Crystal record: Fe2PtMn2Ni2 (C2/m)

Fe2PtMn2Ni2 was modelled from Fe2PtPd2Ni2 (C2/m) by replacing Pd by Mn.

We optimised the atoms and lattice with plane-wave PBEsol in VASP, keeping the symmetry. For comparison we relaxed it with the machine-learned potential MACE-MPA-0.

Computing times, on virtual CPUs of a shared Intel Xeon server
Method | k-points | One run
PBEsol (VASP) | 11×11×6 | not given
MACE-MPA-0 | n/a | under 1 s on 1 CPU
PBEsol+DMFT (w2dynamics) | 10×10×6 | 8.7 min on 16 CPUs
One run is the wall time to compute the 7-atom cell from scratch, at fixed geometry with those k-points, plus any analysis of its bands, orbitals and charges, which differs between methods. DMFT's k-points and times are for primitive cells, which can have fewer atoms, and one run covers its bands and all the iterations of its loop.

The formation energy's elemental references include antiferromagnetic fcc Mn. The density of states is a broadened average over interpolated bands, and can be 20% or more from the value at the Fermi level itself. Bulk Fe2PtMn2Ni2 was computed with parallel spins. At its relaxed geometry under PBEsol, one antiparallel start ends within 15 meV per magnetic atom, so the true order is left open.

{"space_group": "C2/m (No. 12)", "abc_angstrom": [8.5, 3.465, 5.763], "angles": [90, 96.94, 90], "sites": [["Fe", "4i", 0.7142, 0, 0.1504], ["Ni", "4i", 0.1441, 0, 0.4297], ["Mn", "4i", 0.4236, 0, 0.2977], ["Pt", "2a", 0, 0, 0]]}

Formation energy (eV/atom): PBEsol gives 0.024, MACE-MPA-0 gives −0.076
Spin moment per atom (μB): PBEsol gives 1.86
Volume per atom (Å³): PBEsol gives 12.04, MACE-MPA-0 gives 12.49
Bulk modulus (GPa): MACE-MPA-0 gives 148
Density of states at E_F (states/eV per atom): PBEsol gives 1.03

It has no band gap in PBEsol, and the states at the Fermi level are mainly Mn d, Fe d and Ni d. Dynamical mean-field theory (PBEsol+DMFT in w2dynamics; U = 6.6 eV and J = 0.82 eV on Fe d; U = 6 eV and J = 0.76 eV on Mn d; U = 8.5 eV and J = 0.93 eV on Ni d) describes the paramagnet at 600 K. Such results depend on U and J. The paramagnet is a bad metal, in which d electrons of Fe and Mn scatter too strongly to form quasiparticles, so it has no mass enhancement. It has unscreened d moments of up to 3.2 μB.

At 0 K, MACE-MPA-0 finds no imaginary vibration in a supercell of 56 atoms. In PBEsol it is unstable against its elements.